Relaxed structures: Ga2TeSe

Biaxial strain was applied to Ga2TeSe in the (0001) plane. Positive strain is tensile. Indices refer to the conventional cell of the ordered crystal (R3m). The atoms and the rest of the lattice relaxed, so that the only stress is the imposed one.

Ga2TeSe (R3m), relaxed in rev-vdW-DF2 (VASP):
{"group": "R3m", "cell": {"a": 3.96, "c": 24.586}, "sites": [["Ga", "3a", 0, 0, 0.004], ["Ga", "3a", 0, 0, 0.1037], ["Se", "3a", 0, 0, 0.6254], ["Te", "3a", 0, 0, 0.8247]]}

Ga2TeSe (R3m), relaxed in LDA (GPAW):
{"group": "R3m", "cell": {"a": 3.883, "c": 23.961}, "sites": [["Ga", "3a", 0, 0, 0.0036], ["Ga", "3a", 0, 0, 0.1041], ["Se", "3a", 0, 0, 0.6243], ["Te", "3a", 0, 0, 0.8257]]}

Ga2TeSe (R3m), -1.2% biaxial strain in the (0001) plane, relaxed in r2SCAN+D3(BJ) (VASP):
{"group": "R3m", "cell": {"a": 3.874, "c": 24.896}, "sites": [["Ga", "3a", 0, 0, 0.0051], ["Ga", "3a", 0, 0, 0.1025], ["Se", "3a", 0, 0, 0.6272], ["Te", "3a", 0, 0, 0.8229]]}

Ga2TeSe (R3m), -1.2% biaxial strain in the (0001) plane, relaxed in rev-vdW-DF2 (VASP):
{"group": "R3m", "cell": {"a": 3.913, "c": 24.811}, "sites": [["Ga", "3a", 0, 0, 0.8969], ["Ga", "3a", 0, 0, 0.9955], ["Se", "3a", 0, 0, 0.3746], ["Te", "3a", 0, 0, 0.1754]]}

Ga2TeSe (R3m), -1.2% biaxial strain in the (0001) plane, relaxed in LDA (CP2K):
{"group": "R3m", "cell": {"a": 3.849, "c": 24.436}, "sites": [["Ga", "3a", 0, 0, 0.0046], ["Ga", "3a", 0, 0, 0.103], ["Se", "3a", 0, 0, 0.6256], ["Te", "3a", 0, 0, 0.8245]]}

Ga2TeSe (R3m), -2.4% biaxial strain in the (0001) plane, relaxed in r2SCAN+D3(BJ) (VASP):
{"group": "R3m", "cell": {"a": 3.827, "c": 25.1}, "sites": [["Ga", "3a", 0, 0, 0.0055], ["Ga", "3a", 0, 0, 0.102], ["Se", "3a", 0, 0, 0.6272], ["Te", "3a", 0, 0, 0.823]]}

Ga2TeSe (R3m), -2.4% biaxial strain in the (0001) plane, relaxed in rev-vdW-DF2 (VASP):
{"group": "R3m", "cell": {"a": 3.865, "c": 25.016}, "sites": [["Ga", "3a", 0, 0, 0.005], ["Ga", "3a", 0, 0, 0.1027], ["Se", "3a", 0, 0, 0.6254], ["Te", "3a", 0, 0, 0.8246]]}

Ga2TeSe (R3m), -2.4% biaxial strain in the (0001) plane, relaxed in LDA (CP2K):
{"group": "R3m", "cell": {"a": 3.802, "c": 24.676}, "sites": [["Ga", "3a", 0, 0, 0.0051], ["Ga", "3a", 0, 0, 0.1025], ["Se", "3a", 0, 0, 0.6257], ["Te", "3a", 0, 0, 0.8244]]}

Ga2TeSe (R3m), -3.6% biaxial strain in the (0001) plane, relaxed in r2SCAN+D3(BJ) (VASP):
{"group": "R3m", "cell": {"a": 3.78, "c": 25.249}, "sites": [["Ga", "3a", 0, 0, 0.8983], ["Ga", "3a", 0, 0, 0.9941], ["Se", "3a", 0, 0, 0.373], ["Te", "3a", 0, 0, 0.1768]]}

Ga2TeSe (R3m), -3.6% biaxial strain in the (0001) plane, relaxed in rev-vdW-DF2 (VASP):
{"group": "R3m", "cell": {"a": 3.818, "c": 25.205}, "sites": [["Ga", "3a", 0, 0, 0.8977], ["Ga", "3a", 0, 0, 0.9946], ["Se", "3a", 0, 0, 0.3746], ["Te", "3a", 0, 0, 0.1753]]}

Ga2TeSe (R3m), -3.6% biaxial strain in the (0001) plane, relaxed in LDA (GPAW):
{"group": "R3m", "cell": {"a": 3.743, "c": 24.665}, "sites": [["Ga", "3a", 0, 0, 0.0051], ["Ga", "3a", 0, 0, 0.1026], ["Se", "3a", 0, 0, 0.6244], ["Te", "3a", 0, 0, 0.8256]]}

Ga2TeSe (R3m), -3.6% biaxial strain in the (0001) plane, other dimensions held, relaxed in r2SCAN+D3(BJ) (VASP):
{"group": "R3m", "cell": {"a": 3.78, "c": 24.695}, "sites": [["Ga", "3a", 0, 0, 0.8975], ["Ga", "3a", 0, 0, 0.9951], ["Se", "3a", 0, 0, 0.3748], ["Te", "3a", 0, 0, 0.175]]}

Ga2TeSe (R3m), -3.6% biaxial strain in the (0001) plane, other dimensions held, relaxed in rev-vdW-DF2 (VASP):
{"group": "R3m", "cell": {"a": 3.818, "c": 24.586}, "sites": [["Ga", "3a", 0, 0, 0.8968], ["Ga", "3a", 0, 0, 0.9956], ["Se", "3a", 0, 0, 0.3766], ["Te", "3a", 0, 0, 0.1733]]}

Ga2TeSe (R3m), -3.6% biaxial strain in the (0001) plane, other dimensions held, relaxed in LDA (CP2K):
{"group": "R3m", "cell": {"a": 3.755, "c": 24.188}, "sites": [["Ga", "3a", 0, 0, 0.0044], ["Ga", "3a", 0, 0, 0.1031], ["Se", "3a", 0, 0, 0.6234], ["Te", "3a", 0, 0, 0.8268]]}
